Relaxed structures: In3Al3N5P

Biaxial strain was applied to In3Al3N5P in the (0001) plane. Positive strain is tensile. Indices refer to the conventional cell of the ordered crystal (P3m1). The atoms and the rest of the lattice relaxed, so that the only stress is the imposed one.

In3Al3N5P (P3m1), relaxed in r2SCAN+rVV10 (VASP):
{"group": "P3m1", "cell": {"a": 3.432, "c": 16.866}, "sites": [["Al", "1a", 0, 0, 0.6614], ["Al", "1c", "2/3", "1/3", 0.1717], ["Al", "1c", "2/3", "1/3", 0.804], ["In", "1a", 0, 0, 0.015], ["In", "1a", 0, 0, 0.3316], ["In", "1c", "2/3", "1/3", 0.5054], ["N", "1a", 0, 0, 0.2018], ["N", "1a", 0, 0, 0.5514], ["N", "1c", "2/3", "1/3", 0.0614], ["N", "1c", "2/3", "1/3", 0.3779], ["N", "1c", "2/3", "1/3", 0.6925], ["P", "1a", 0, 0, 0.8659]]}

In3Al3N5P (P3m1), -0.75% biaxial strain in the (0001) plane, relaxed in r2SCAN (VASP):
{"group": "P3m1", "cell": {"a": 3.414, "c": 16.965}, "sites": [["Al", "1a", 0, 0, 0.6615], ["Al", "1c", "2/3", "1/3", 0.1713], ["Al", "1c", "2/3", "1/3", 0.8039], ["In", "1a", 0, 0, 0.0144], ["In", "1a", 0, 0, 0.3311], ["In", "1c", "2/3", "1/3", 0.5051], ["N", "1a", 0, 0, 0.2019], ["N", "1a", 0, 0, 0.552], ["N", "1c", "2/3", "1/3", 0.0616], ["N", "1c", "2/3", "1/3", 0.3783], ["N", "1c", "2/3", "1/3", 0.6929], ["P", "1a", 0, 0, 0.8661]]}

In3Al3N5P (P3m1), -0.75% biaxial strain in the (0001) plane, relaxed in PBEsol (VASP):
{"group": "P3m1", "cell": {"a": 3.406, "c": 16.996}, "sites": [["Al", "1a", 0, 0, 0.6607], ["Al", "1c", "2/3", "1/3", 0.1724], ["Al", "1c", "2/3", "1/3", 0.8031], ["In", "1a", 0, 0, 0.0156], ["In", "1a", 0, 0, 0.331], ["In", "1c", "2/3", "1/3", 0.5041], ["N", "1a", 0, 0, 0.2022], ["N", "1a", 0, 0, 0.5512], ["N", "1c", "2/3", "1/3", 0.0621], ["N", "1c", "2/3", "1/3", 0.3779], ["N", "1c", "2/3", "1/3", 0.6923], ["P", "1a", 0, 0, 0.8674]]}

In3Al3N5P (P3m1), +0.75% biaxial strain in the (0001) plane, relaxed in r2SCAN (VASP):
{"group": "P3m1", "cell": {"a": 3.466, "c": 16.81}, "sites": [["Al", "1a", 0, 0, 0.6616], ["Al", "1c", "2/3", "1/3", 0.1718], ["Al", "1c", "2/3", "1/3", 0.8043], ["In", "1a", 0, 0, 0.0156], ["In", "1a", 0, 0, 0.3322], ["In", "1c", "2/3", "1/3", 0.506], ["N", "1a", 0, 0, 0.2016], ["N", "1a", 0, 0, 0.551], ["N", "1c", "2/3", "1/3", 0.0609], ["N", "1c", "2/3", "1/3", 0.3775], ["N", "1c", "2/3", "1/3", 0.6922], ["P", "1a", 0, 0, 0.8652]]}

In3Al3N5P (P3m1), +0.75% biaxial strain in the (0001) plane, relaxed in PBEsol (VASP):
{"group": "P3m1", "cell": {"a": 3.458, "c": 16.82}, "sites": [["Al", "1a", 0, 0, 0.6612], ["Al", "1c", "2/3", "1/3", 0.1727], ["Al", "1c", "2/3", "1/3", 0.8038], ["In", "1a", 0, 0, 0.0164], ["In", "1a", 0, 0, 0.3321], ["In", "1c", "2/3", "1/3", 0.5052], ["N", "1a", 0, 0, 0.2019], ["N", "1a", 0, 0, 0.5502], ["N", "1c", "2/3", "1/3", 0.0613], ["N", "1c", "2/3", "1/3", 0.3772], ["N", "1c", "2/3", "1/3", 0.6915], ["P", "1a", 0, 0, 0.8664]]}

In3Al3N5P (P3m1), +1.5% biaxial strain in the (0001) plane, relaxed in r2SCAN (VASP):
{"group": "P3m1", "cell": {"a": 3.492, "c": 16.727}, "sites": [["Al", "1a", 0, 0, 0.6617], ["Al", "1c", "2/3", "1/3", 0.172], ["Al", "1c", "2/3", "1/3", 0.8045], ["In", "1a", 0, 0, 0.0162], ["In", "1a", 0, 0, 0.3328], ["In", "1c", "2/3", "1/3", 0.5065], ["N", "1a", 0, 0, 0.2015], ["N", "1a", 0, 0, 0.5505], ["N", "1c", "2/3", "1/3", 0.0606], ["N", "1c", "2/3", "1/3", 0.3772], ["N", "1c", "2/3", "1/3", 0.6918], ["P", "1a", 0, 0, 0.8647]]}

In3Al3N5P (P3m1), +1.5% biaxial strain in the (0001) plane, relaxed in PBEsol (VASP):
{"group": "P3m1", "cell": {"a": 3.483, "c": 16.736}, "sites": [["Al", "1a", 0, 0, 0.6613], ["Al", "1c", "2/3", "1/3", 0.1729], ["Al", "1c", "2/3", "1/3", 0.804], ["In", "1a", 0, 0, 0.0171], ["In", "1a", 0, 0, 0.3327], ["In", "1c", "2/3", "1/3", 0.5057], ["N", "1a", 0, 0, 0.2018], ["N", "1a", 0, 0, 0.5497], ["N", "1c", "2/3", "1/3", 0.0609], ["N", "1c", "2/3", "1/3", 0.3768], ["N", "1c", "2/3", "1/3", 0.6912], ["P", "1a", 0, 0, 0.8659]]}

In3Al3N5P (P3m1), +1.5% biaxial strain in the (0001) plane, relaxed in r2SCAN+rVV10 (VASP):
{"group": "P3m1", "cell": {"a": 3.484, "c": 16.704}, "sites": [["Al", "1a", 0, 0, 0.6616], ["Al", "1c", "2/3", "1/3", 0.1722], ["Al", "1c", "2/3", "1/3", 0.8044], ["In", "1a", 0, 0, 0.0163], ["In", "1a", 0, 0, 0.3328], ["In", "1c", "2/3", "1/3", 0.5063], ["N", "1a", 0, 0, 0.2016], ["N", "1a", 0, 0, 0.5503], ["N", "1c", "2/3", "1/3", 0.0608], ["N", "1c", "2/3", "1/3", 0.3771], ["N", "1c", "2/3", "1/3", 0.6917], ["P", "1a", 0, 0, 0.865]]}

In3Al3N5P (P3m1), +1.5% biaxial strain in the (0001) plane, other dimensions held, relaxed in r2SCAN (VASP):
{"group": "P3m1", "cell": {"a": 3.492, "c": 16.887}, "sites": [["Al", "1a", 0, 0, 0.6614], ["Al", "1c", "2/3", "1/3", 0.1717], ["Al", "1c", "2/3", "1/3", 0.8043], ["In", "1a", 0, 0, 0.0159], ["In", "1a", 0, 0, 0.3325], ["In", "1c", "2/3", "1/3", 0.5061], ["N", "1a", 0, 0, 0.2017], ["N", "1a", 0, 0, 0.5508], ["N", "1c", "2/3", "1/3", 0.0609], ["N", "1c", "2/3", "1/3", 0.3775], ["N", "1c", "2/3", "1/3", 0.6923], ["P", "1a", 0, 0, 0.8649]]}

In3Al3N5P (P3m1), +1.5% biaxial strain in the (0001) plane, other dimensions held, relaxed in PBEsol (VASP):
{"group": "P3m1", "cell": {"a": 3.483, "c": 16.9}, "sites": [["Al", "1a", 0, 0, 0.661], ["Al", "1c", "2/3", "1/3", 0.1726], ["Al", "1c", "2/3", "1/3", 0.8038], ["In", "1a", 0, 0, 0.0167], ["In", "1a", 0, 0, 0.3324], ["In", "1c", "2/3", "1/3", 0.5054], ["N", "1a", 0, 0, 0.2021], ["N", "1a", 0, 0, 0.5501], ["N", "1c", "2/3", "1/3", 0.0612], ["N", "1c", "2/3", "1/3", 0.3772], ["N", "1c", "2/3", "1/3", 0.6916], ["P", "1a", 0, 0, 0.866]]}
